Computed properties of Mg4N2HF (Imma)

Mg4N2HF was modelled from Ca2NF (Fd-3m) by replacing Ca by Mg, then replacing 50% of the F by H in an ordered pattern.

How was it computed?
Structure relaxed by HSE06 in the program VASP. Relaxed separately: r2SCAN (VASP).

Computing times, on virtual CPUs of a shared Intel Xeon server
Method | k-points | One run
HSE06 (VASP) | 2×2×2 | 6.8 min on 1 CPU
r2SCAN (VASP) | 5×5×5 | 4.7 min on 2 CPUs
mBJ (VASP) | 5×5×5 | 4.7 min on 1 CPU
SCAN+rVV10 (VASP) | 5×5×5 | 8 min on 4 CPUs
LC-ωPBE (VASP) | 3×3×3 | 5.7 min on 6 CPUs
HSE06+BSE (VASP) | 6×6×6 | 33 min on 16 CPUs
One run is the wall time to compute the 16-atom cell from scratch, at fixed geometry with those k-points, plus any analysis of its bands, orbitals and charges, which differs between methods. Semilocal runs correct the energies, forces and stresses of HSE06 (VASP) for a coarse k-mesh, and a single run's time leaves them out. The time of a method with +BSE in its name includes its semilocal bands and screening, but not the run whose gap it borrows.

A machine-learned potential finds that this structure, once disturbed, distorts and gains at least 14 meV per atom. Optical values are for the mean permittivity over polarisations, from direct transitions, broadened by 0.1 eV or more, and lack excitons, local fields and phonons. They have a k-mesh of their own (8×8×8), which can leave them a few per cent off. For HSE06 they come from its own bands, often on a coarser mesh. The onset of absorption is not the band gap. In tests on known crystals, it was typically 23% too low in PBEsol and 8% too low in r2SCAN, but 9% too high with the hybrid HSE06. The HSE06 k-mesh is coarse, which can put its gap about 0.1 eV off.

Where are the atoms?
The crystal is orthorhombic (Imma). Its primitive cell in extended XYZ format, in Å:
16
Lattice="0.0037 4.4391 4.4807 4.4391 0.0037 4.4807 4.4428 4.4428 0" pbc="T T T"
N 5.554 5.554 5.601
N 5.552 3.334 3.361
N 3.332 3.332 5.601
N 3.334 5.552 3.361
H 1.111 1.111 1.12
H 3.332 3.332 1.12
F 1.113 3.33 3.361
F 3.33 1.113 3.361
Mg 7.632 7.632 7.679
Mg 3.475 3.475 3.523
Mg 3.479 5.406 5.443
Mg 7.628 5.701 5.759
Mg 5.697 5.697 7.679
Mg 5.41 5.41 3.523
Mg 5.406 3.479 5.443
Mg 5.701 7.628 5.759

What is known of its stability?
At 0 K, the machine-learned potential PET-MAD-S 1.6 finds it unstable, with imaginary vibration at the zone centre (down to 99i cm⁻¹).

What does the calculation predict?
Band gap (eV): HSE06 gives 2.58, r2SCAN gives 1.85
Formation energy (eV/atom): HSE06 gives −1.176, r2SCAN gives −1.307
Volume per atom (Å³): HSE06 gives 11.04, r2SCAN gives 11.00
Onset of strong absorption (10 per μm), in eV: HSE06 gives 4.69, r2SCAN gives 4.12

In HSE06 the gap is indirect; the valence edge is mainly N p; the conduction edge is mainly Mg p, Mg s and N p. LC-ωPBE typically makes a semiconductor's gap 4.5 eV too wide. The hybrid LC-ωPBE in the program VASP disagrees on the band gap, giving 7.69 eV. Excitons were added by the Bethe-Salpeter equation (HSE06+BSE, in VASP), on r2SCAN bands moved rigidly to the gap of HSE06. In tests, such excitons' binding energies lay 10 to 90% above those of published calculations. The ions are held still. In a polar crystal their screening weakens the real binding, at times severalfold if it is well under 1 eV. In HSE06+BSE, the lowest direct exciton's binding energy is 0.46 eV. The binding energy counts from the smallest direct gap, and that exciton is dark or weak.